Ba2TiOS3 (Immm)

Ba2TiOS3 was built from Ba2HfOS3 (Immm) by replacing Hf by Ti.

How was it computed?
We optimised the atoms and lattice with plane-wave r2SCAN in our DFT code, keeping the symmetry. For comparison we relaxed it with the hybrid HSE06 (our DFT code) and PBEsol (VASP).

Computing times, on virtual CPUs of a shared AMD EPYC server
Method | k-points | One run
r2SCAN (our DFT code) | 6×6×6 | 42 s on 1 CPU
PBEsol (VASP) | 6×6×6 | not given
r2SCAN+D3(BJ) (our DFT code) | 6×6×6 | 25 s on 1 CPU
MS-PBEl (VASP) | 6×6×6 | not given
DD-PBE0 (our DFT code) | 4×4×4 | 58 s on 1 CPU
HSE06 (our DFT code) | 4×4×4 | 67 s on 1 CPU
One run is the wall time to compute the 7-atom cell from scratch, at fixed geometry with those k-points, plus any analysis of its bands, orbitals and charges, which differs between methods. One run of DD-PBE0 (our DFT code) leaves out the run for its permittivity. Semilocal runs correct the energies, forces and stresses of HSE06 (our DFT code) for a coarse k-mesh, and a single run's time leaves them out.

A machine-learned potential finds that this structure, once disturbed, distorts and gains at least 65 meV per atom. The formation energy's elemental references include the S8 molecule. The HSE06 k-mesh is coarse, which can put its gap about 0.05 eV off.

Where are the atoms?
data_Ba2TiOS3
_symmetry_space_group_name_H-M 'Immm'
_symmetry_Int_Tables_number 71
_cell_length_a 3.979
_cell_length_b 4.935
_cell_length_c 16.119
_cell_angle_alpha 90
_cell_angle_beta 90
_cell_angle_gamma 90
loop_
_atom_site_label
_atom_site_fract_x
_atom_site_fract_y
_atom_site_fract_z
O1 0.5 0 0
S1 0 0.5 0
S2 0 0 0.1562
Ba1 0 0 0.3549
Ti1 0 0 0

What does the calculation predict?
Band gap (eV): r2SCAN gives 1.08, HSE06 gives 1.75, PBEsol gives 0.78
Formation energy (eV/atom): r2SCAN gives −2.397, HSE06 gives −2.263, PBEsol gives −2.183
Volume per atom (Å³): r2SCAN gives 22.61, HSE06 gives 22.35, PBEsol gives 21.79
Bulk modulus (GPa): HSE06 gives 72, PBEsol gives 75
Harmonic-mean electron mass (m_e): HSE06 gives 0.895, PBEsol gives 0.883
Harmonic-mean hole mass (m_e): r2SCAN gives 0.64, HSE06 gives 0.60, PBEsol gives 0.58

In r2SCAN the gap is direct; the valence edge is mainly S p; the conduction edge is mainly Ti d.

What is known of its stability?
At 0 K, r2SCAN finds it unstable, with imaginary vibration at the zone centre (down to 430i cm⁻¹).